Relaxed structures: Mo2Se3Te

In strained Mo2Se3Te, one Se atom in 12 (site 1 of 3) was replaced by As or Br. All runs used one cell of 24 atoms, in which the atoms and the lattice normal to the strained plane relaxed.

Mo2Se3Te (P3m1), under -3% of biaxial strain in the (0001) plane, relaxed in PBE+D3(BJ) (VASP):
{"group": "P3m1", "cell": {"a": 3.231, "c": 13.131}, "sites": [["Mo", "1a", 0, 0, 0.2539], ["Mo", "1c", "2/3", "1/3", 0.7393], ["Se", "1a", 0, 0, 0.6116], ["Se", "1c", "2/3", "1/3", 0.125], ["Se", "1c", "2/3", "1/3", 0.3829], ["Te", "1a", 0, 0, 0.8873]]}

As substituting for Se (site 1 of 3) in Mo2Se3Te (P3m1), under -3% of biaxial strain in the (0001) plane, 1 in 12, relaxed in PBE+D3(BJ) (VASP):
{"group": "P3m1", "cell": {"a": 6.463, "c": 12.901}, "sites": [["As", "1a", 0, 0, 0.8816], ["Mo", "1a", 0, 0, 0.2579], ["Mo", "1c", "2/3", "1/3", 0.7496], ["Mo", "3d", 0.0003, 0.5002, 0.258], ["Mo", "3d", 0.1664, 0.3328, 0.7492], ["Se", "1a", 0, 0, 0.6185], ["Se", "1c", "2/3", "1/3", 0.3879], ["Se", "3d", 0.0006, 0.5003, 0.8792], ["Se", "3d", 0.1667, 0.3334, 0.3881], ["Se", "3d", 0.5008, 0.0015, 0.6178], ["Te", "1c", "2/3", "1/3", 0.1074], ["Te", "3d", 0.1661, 0.3322, 0.1068]]}

Br substituting for Se (site 1 of 3) in Mo2Se3Te (P3m1), under -3% of biaxial strain in the (0001) plane, 1 in 12, relaxed in PBE+D3(BJ) (VASP):
{"group": "P3m1", "cell": {"a": 6.463, "c": 13.153}, "sites": [["Br", "1a", 0, 0, 0.8816], ["Mo", "1a", 0, 0, 0.2615], ["Mo", "1c", "2/3", "1/3", 0.7445], ["Mo", "3d", 0.1674, 0.3348, 0.7445], ["Mo", "3d", 0.5002, 0.0004, 0.2616], ["Se", "1a", 0, 0, 0.6158], ["Se", "1c", "2/3", "1/3", 0.3893], ["Se", "3d", 0.0023, 0.5012, 0.6151], ["Se", "3d", 0.1667, 0.3334, 0.3891], ["Se", "3d", 0.5003, 0.0007, 0.8741], ["Te", "1c", "2/3", "1/3", 0.1132], ["Te", "3d", 0.1669, 0.3337, 0.1137]]}
